Cubic TiV3Co8Sn4 from first principles

TiV3Co8Sn4 was derived from VFe2Sn (Fm-3m) by replacing Fe by Co, then replacing 25% of the V by Ti in an ordered pattern.

Method
PBEsol: plane-wave DFT (VASP), gave the structure
MACE-MPA-0: machine-learned potential, relaxed for itself

Computing times, on virtual CPUs of a shared Intel Xeon server
Method | k-points | One run
PBEsol (VASP) | 5×5×5 | 2.3 min on 6 CPUs
MACE-MPA-0 | n/a | under 1 s on 1 CPU
One run is the wall time to compute the 16-atom cell from scratch, at fixed geometry with those k-points, plus any analysis of its bands, orbitals and charges, which differs between methods.

The density of states is a broadened average over interpolated bands, and can be 20% or more from the value at the Fermi level itself. The spins were started parallel, and another order may lie lower. A review of the runs doubts the spin moment per atom from PBEsol (VASP), as the smearing may have much effect on the result.

Structure
data_TiV3Co8Sn4
_symmetry_space_group_name_H-M 'Pm-3m'
_symmetry_Int_Tables_number 221
_cell_length_a 5.952
_cell_length_b 5.952
_cell_length_c 5.952
_cell_angle_alpha 90
_cell_angle_beta 90
_cell_angle_gamma 90
loop_
_atom_site_label
_atom_site_fract_x
_atom_site_fract_y
_atom_site_fract_z
Ti1 0 0 0
V1 0 0.5 0.5
Co1 0.251 0.251 0.251
Sn1 0.5 0.5 0.5
Sn2 0 0 0.5

Stability
At 0 K, MACE-MPA-0 finds no imaginary vibration at the zone centre.

Properties
Formation energy (eV/atom): PBEsol gives −0.195, MACE-MPA-0 gives −0.152
Spin moment per atom (μB): PBEsol gives 0.67
Volume per atom (Å³): PBEsol gives 13.18, MACE-MPA-0 gives 13.57
Bulk modulus (GPa): MACE-MPA-0 gives 178
Density of states within 0.4 eV of E_F (states/eV per atom): PBEsol gives 1.00

It has no band gap in PBEsol, and the states at the Fermi level are mainly Co d and V d. In Quantum ESPRESSO, PBEsol gives a formation energy of −0.152 eV/atom.